Computed properties of CdSnS3 (R-3)

The starting structure is that of CdSnO3 (R-3), with O replaced by S.

Structure relaxed by PBE in the program GPAW. Relaxed separately: the machine-learned potential MACE-MPA-0.

Computing times, on virtual CPUs of a shared server
Method | k-points | One run
PBE (GPAW) | 5×5×5 | 2.9 min on 2 CPUs
MACE-MPA-0 | n/a | under 1 s on 1 CPU
One run is the wall time to compute the 10-atom cell from scratch, at fixed geometry with those k-points, plus any analysis of its bands, orbitals and charges, which differs between methods.

The formation energy's elemental references include the S8 molecule. In PBE, the valence edge lies off the points of symmetry and was only roughly located, which at times puts the hole mass 10% or more off.

The crystal is trigonal (R-3). Its primitive cell in JSON:
{"lattice_angstrom": [[3.313, 1.9128, 6.0128], [-3.313, 1.9128, 6.0128], [0.0, -3.8255, 6.0128]], "species": ["S", "S", "S", "S", "S", "S", "Cd", "Cd", "Sn", "Sn"], "fractional": [[0.4365, 0.035, 0.7774], [0.2226, 0.5635, 0.965], [0.965, 0.2226, 0.5635], [0.035, 0.7774, 0.4365], [0.7774, 0.4365, 0.035], [0.5635, 0.965, 0.2226], [0.376, 0.376, 0.376], [0.624, 0.624, 0.624], [0.1573, 0.1573, 0.1573], [0.8427, 0.8427, 0.8427]]}

Cd has 6 S at 2.57 to 3.02 Å; Sn has 6 S at 2.58 to 2.60 Å.

At 0 K, PBE finds no imaginary vibration at the zone centre.

Band gap (eV): PBE gives 0.32
Formation energy (eV/atom): PBE gives −0.428, MACE-MPA-0 gives −0.407
Volume per atom (Å³): PBE gives 22.86, MACE-MPA-0 gives 22.68
Bulk modulus (GPa): PBE gives 60, MACE-MPA-0 gives 62
Harmonic-mean electron mass (m_e): PBE gives 0.067
Harmonic-mean hole mass (m_e): PBE gives 0.82

In PBE the gap is indirect; the valence edge is mainly S p; the conduction edge is mainly Sn s, S s and Cd s.